Crystal record: Sc2VCo2Si3 (Cmcm)

The starting structure is that of Sc3Co2Si3 (Cmcm), with the Sc on one of its sites replaced by V.

VASP relaxed the atoms and the lattice in PBE, with PBE PAW potentials (Si, Sc_sv, V_pv, Co), a 520 eV cutoff, Gaussian smearing of 0.1 eV and 7×7×2 k-points along the computed cell's own vectors. The spins are collinear and spin–orbit coupling is left out, so no moment has an orbital part. An atom's moment is the part within a sphere round it, so the atoms' moments needn't add up to the cell's. In a test, such moments on V to Ni lay typically 0.2 to 0.4 μB from measured ordered moments. In a test, a search of spin orders like the one below ended with antiparallel spins for three in four known antiferromagnets, and with parallel ones for seven in eight ferromagnets.

Computing times, on virtual CPUs of a shared Intel Xeon server
Method | k-points | Work | Runs | Total CPU time
PBE (VASP) | 7×7×2 | 1 cell of 16 atoms, relaxed | 4 | 1.8 h
A total includes any relaxation, mostly from another method's geometry, and further runs for band edges, spin states, other properties or references, whose cells and meshes can differ.

The PBE formation energy is against the pure elements, each relaxed by the same method, and has no fitted corrections. In a test on known compounds, such values lay typically 0.05 eV per atom from measured enthalpies, and over 0.18 in one case of ten. It doesn't show whether the crystal is stable against other compounds.

The crystal is orthorhombic (Cmcm). Its 16-atom cell in JSON:
{"lattice_angstrom": [[1.9507, -4.8922, 0.0], [1.9507, 4.8922, 0.0], [0.0, 0.0, 12.3473]], "species": ["Si", "Si", "Si", "Si", "Si", "Si", "Sc", "Sc", "Sc", "Sc", "V", "V", "Co", "Co", "Co", "Co"], "fractional": [[0.8195, 0.1805, 0.75], [0.1128, 0.8872, 0.9529], [0.1128, 0.8872, 0.5471], [0.8872, 0.1128, 0.0471], [0.1805, 0.8195, 0.25], [0.8872, 0.1128, 0.4529], [0.5764, 0.4236, 0.1179], [0.5764, 0.4236, 0.3821], [0.4236, 0.5764, 0.6179], [0.4236, 0.5764, 0.8821], [0.8506, 0.1494, 0.25], [0.1494, 0.8506, 0.75], [0.284, 0.716, 0.0804], [0.716, 0.284, 0.5804], [0.284, 0.716, 0.4196], [0.716, 0.284, 0.9196]]}

Spin moments in μB, in the same order of atoms:
PBE: −0.04 −0.01 −0.01 −0.01 −0.04 −0.01 0.03 0.03 0.03 0.03 1.42 1.42 0.18 0.18 0.18 0.18

Property | Method and value
Net spin moment of the 16-atom cell | PBE gives 4.11 μB
Formation energy | PBE gives −0.699 eV/atom
Volume | PBE gives 14.73 Å³ per atom

In PBE the state given has parallel spins, and no gap or one of under 0.1 eV. Its spins started with sizes of 2.5 μB on V and 2.5 μB on Co. The crystal was first relaxed from a start with parallel spins, and one other pattern of signs was then tried at that geometry. The first state is the one given. The other had antiparallel spins that cancel, and lay 10 meV per atom of V above it. An order that wasn't tried may lie lower. The relaxation kept the symmetry of the atoms and their starting spins. Any distortions of under 0.02 Å were then averaged out.